Crystal record: BaAuNiGa (R3m)

BaAuNiGa was built from BaIrNiGa (R3m) by replacing Ir by Au.

Method
The geometry is from r2SCAN (our DFT code, 500 eV cutoff) under symmetry constraints. Values from the hybrid HSE06 (our DFT code) follow a separate relaxation.

Computing times, on virtual CPUs of a shared AMD EPYC server
Method | k-points | One run
r2SCAN (our DFT code) | 11×11×11 | 97 s on 1 CPU
HSE06 (our DFT code) | 9×9×9 | 48 s on 8 CPUs
PBEsol+DMFT (w2dynamics) | 10×10×10 | not given
One run is the wall time to compute the 4-atom cell from scratch, at fixed geometry with those k-points, plus any analysis of its bands, orbitals and charges, which differs between methods. DMFT's k-points and times are for primitive cells, which can have fewer atoms, and one run covers its bands and all the iterations of its loop.

The properties listed below are for a state with no moment on Ni. The plasma energy is the unscreened one, from the bands' slopes on the Fermi surface, which was sampled on a fine grid of its own, and not on the k-mesh. It is not the plasmon's energy, which is shifted by transitions between bands. Among metals that have been measured, Drude fits to optical data mostly come within 10% of such values for simple and noble metals. They are up to about 40% lower for transition metals and their compounds, and lower still for strongly correlated ones. The mean over directions is a root mean square, and can be far from the value in any one direction: here the values in the basal plane and along c differ by a factor of up to 2.0. Spin-orbit coupling can matter with Au: in tests on metals with 5d elements, it lowered the plasma energy by 5% typically and 17% at most. The product ρλ of resistivity and mean free path follows from the Fermi surface alone, which was sampled on a fine grid of its own, and not on the k-mesh. It assumes one mean free path λ for all electrons, and gives neither ρ nor λ by itself. The smaller it is, the less resistivity a thin film's or wire's surfaces add. As a guide to real films it is rough: among metals that have been measured, fits to resistivity against thickness match it for some, and are larger for most, at times tenfold. The mean over directions is a harmonic one, and can be far from the value in any one direction: here the values in the basal plane and along c differ by a factor of up to 2.7. Spin-orbit coupling can matter with Au: in tests on W and Pt, it raised ρλ by 10 to 25%. HSE06 tends to make a metal's bands too wide and its moments too large, so a GGA is often nearer to measurement.

Structure
The crystal is trigonal, R3m (No. 160, hexagonal axes), with a = 4.411 Å, c = 16.909 Å. Its sites are Ni 3a (0, 0, 0.1808); Ga 3a (0, 0, 0.8054); Ba 3a (0, 0, 0.9975); Au 3a (0, 0, 0.5133).

Properties
Method | Formation energy (eV/atom) | Volume per atom (Å³) | Drude plasma energy (mean over directions), in eV | Resistivity times mean free path, ρλ (mean over directions), in 10⁻¹⁶ Ω m²
r2SCAN | −0.371 | 23.75 | 4.04 | 14.2
HSE06 | −0.347 | 24.03 | n/a | n/a

It has no band gap in r2SCAN. It has none in HSE06 either. GAM in the program VASP disagrees on the formation energy, giving −0.146 eV/atom. Dynamical mean-field theory (PBEsol+DMFT in w2dynamics; U = 8.5 eV and J = 0.93 eV on Ni d) describes the paramagnet at 600 K. Such results depend on U and J. The paramagnet is a Fermi liquid. It has a mass enhancement of 1.2 and no large unscreened d moment.

Stability
At 0 K, PBEsol in our DFT code finds an imaginary vibration in a supercell of 256 atoms, which may only come from too few k-points, though HSE06 finds no imaginary vibration at the zone centre.